Relaxed structures: HfTiMo2N2

Shear strain was applied to HfTiMo2N2 between [001] and [010]. The strain is the decrease of the right angle between them, in hundredths of a radian. Indices refer to the conventional cell of the ordered crystal (Pm). Only the atoms relaxed in the strained cells.

HfTiMo2N2 (Pm), relaxed in MS-PBEl (VASP):
{"group": "Pm", "cell": {"a": 4.793, "b": 3.002, "c": 5.306, "beta": 91.11}, "sites": [["Hf", "1a", 0.2345, 0, 0.6577], ["Mo", "1a", 0.7523, 0, 0.3327], ["Mo", "1b", 0.7438, 0.5, 0.8447], ["N", "1a", 0.9985, 0, 0.0117], ["N", "1b", 0.5083, 0.5, 0.4973], ["Ti", "1b", 0.2626, 0.5, 0.1559]]}

HfTiMo2N2 (Pm), relaxed in LDA (SIESTA):
{"group": "Pm", "cell": {"a": 4.733, "b": 2.968, "c": 5.244, "beta": 91.39}, "sites": [["Hf", "1a", 0.2329, 0, 0.6574], ["Mo", "1a", 0.7531, 0, 0.3336], ["Mo", "1b", 0.7432, 0.5, 0.8451], ["N", "1a", 0.999, 0, 0.0125], ["N", "1b", 0.5082, 0.5, 0.496], ["Ti", "1b", 0.2635, 0.5, 0.1554]]}

HfTiMo2N2 (Pm), +2.25% shear strain between [001] and [010], relaxed in r2SCAN (VASP):
6
Lattice="-0.1092 -0.0014 -4.7856 0.0339 3.0033 -0.0001 5.3152 0.0596 -0.0155" pbc="T T T"
N -0.043 -0.001 -4.783
Mo 4.427 1.548 -3.57
Mo 1.721 3.019 -3.611
N 2.602 1.533 -2.432
Ti 0.812 1.511 -1.263
Hf 3.47 0.042 -1.13

HfTiMo2N2 (Pm), +2.25% shear strain between [001] and [010], relaxed in PBEsol (VASP):
6
Lattice="-0.1169 -0.0014 -4.764 0.0336 2.9849 0 5.2659 0.0592 -0.0058" pbc="T T T"
N -0.018 2.984 -4.753
Mo 4.377 1.542 -3.552
Mo 1.698 3.003 -3.585
N 2.569 1.523 -2.429
Ti 0.808 1.5 -1.248
Hf 3.438 0.039 -1.122

HfTiMo2N2 (Pm), +2.25% shear strain between [001] and [010], relaxed in MS-PBEl (VASP):
6
Lattice="-0.1077 -0.0014 -4.7924 0.0339 3.0019 -0.0001 5.3071 0.0596 -0.017" pbc="T T T"
N -0.045 0 -4.786
Mo 4.419 1.549 -3.578
Mo 1.719 3.018 -3.612
N 2.601 1.531 -2.444
Ti 0.816 1.51 -1.262
Hf 3.466 0.04 -1.134

HfTiMo2N2 (Pm), +2.25% shear strain between [001] and [010], relaxed in LDA (SIESTA):
6
Lattice="-0.118 -0.0014 -4.7311 0.0334 2.9684 0 5.243 0.0589 -0.004" pbc="T T T"
N -0.019 2.967 -4.727
Mo 1.66 0.019 -3.564
Mo 4.359 1.534 -3.52
N 2.557 1.514 -2.406
Ti 0.801 1.491 -1.247
Hf 3.453 3.006 -1.104

HfTiMo2N2 (Pm), +4.5% shear strain between [001] and [010], relaxed in r2SCAN (VASP):
6
Lattice="-0.1092 -0.0028 -4.7856 0.0678 3.0033 -0.0002 5.3152 0.1192 -0.0155" pbc="T T T"
N -0.043 -0.001 -4.784
Mo 4.443 1.595 -3.569
Mo 1.755 3.034 -3.613
N 2.619 1.565 -2.432
Ti 0.83 1.52 -1.263
Hf 3.471 0.083 -1.129

HfTiMo2N2 (Pm), +4.5% shear strain between [001] and [010], relaxed in PBEsol (VASP):
6
Lattice="-0.1169 -0.0027 -4.764 0.0672 2.9849 -0.0001 5.2659 0.1184 -0.0058" pbc="T T T"
N 0.016 2.983 -4.754
Mo 4.393 1.59 -3.552
Mo 1.731 3.021 -3.585
N 2.586 1.553 -2.428
Ti 0.825 1.508 -1.249
Hf 3.439 0.078 -1.121

HfTiMo2N2 (Pm), +4.5% shear strain between [001] and [010], relaxed in MS-PBEl (VASP):
6
Lattice="-0.1077 -0.0028 -4.7924 0.0677 3.0019 -0.0002 5.3071 0.1191 -0.017" pbc="T T T"
N -0.045 -0.001 -4.786
Mo 4.435 1.596 -3.578
Mo 1.752 3.034 -3.613
N 2.619 1.562 -2.443
Ti 0.833 1.52 -1.263
Hf 3.466 0.081 -1.133

HfTiMo2N2 (Pm), +4.5% shear strain between [001] and [010], relaxed in LDA (SIESTA):
6
Lattice="-0.118 -0.0027 -4.7311 0.0669 2.9684 -0.0001 5.243 0.1178 -0.004" pbc="T T T"
N 0.015 2.966 -4.728
Mo 1.66 0.038 -3.565
Mo 4.376 1.583 -3.519
N 2.574 1.544 -2.406
Ti 0.818 1.498 -1.248
Hf 3.487 3.045 -1.103

HfTiMo2N2 (Pm), +6.75% shear strain between [001] and [010], relaxed in r2SCAN (VASP):
6
Lattice="-0.1092 -0.0041 -4.7856 0.1017 3.0033 -0.0003 5.3152 0.1787 -0.0155" pbc="T T T"
Mo 4.457 1.64 -3.567
Mo 1.787 3.049 -3.615
N 2.637 1.597 -2.43
Ti 0.848 1.53 -1.265
Hf 3.473 0.125 -1.127
N 0.067 0.003 0

HfTiMo2N2 (Pm), +6.75% shear strain between [001] and [010], relaxed in PBEsol (VASP):
6
Lattice="-0.1169 -0.0041 -4.764 0.1008 2.9849 -0.0001 5.2659 0.1777 -0.0058" pbc="T T T"
N 0.05 2.982 -4.756
Mo 4.408 1.638 -3.55
Mo 1.764 3.039 -3.587
N 2.603 1.584 -2.427
Ti 0.843 1.516 -1.25
Hf 3.44 0.118 -1.119

HfTiMo2N2 (Pm), +6.75% shear strain between [001] and [010], relaxed in MS-PBEl (VASP):
6
Lattice="-0.1077 -0.0041 -4.7924 0.1016 3.0019 -0.0003 5.3071 0.1787 -0.017" pbc="T T T"
N -0.044 0 -4.788
Mo 4.449 1.643 -3.576
Mo 1.784 3.05 -3.615
N 2.636 1.593 -2.442
Ti 0.852 1.529 -1.265
Hf 3.468 0.122 -1.131

HfTiMo2N2 (Pm), +6.75% shear strain between [001] and [010], relaxed in LDA (SIESTA):
6
Lattice="-0.118 -0.0041 -4.7311 0.1003 2.9684 -0.0001 5.243 0.1767 -0.004" pbc="T T T"
N 0.049 2.966 -4.73
Mo 1.659 0.057 -3.566
Mo 4.391 1.632 -3.518
N 2.591 1.574 -2.404
Ti 0.835 1.506 -1.249
Hf 3.521 3.083 -1.102
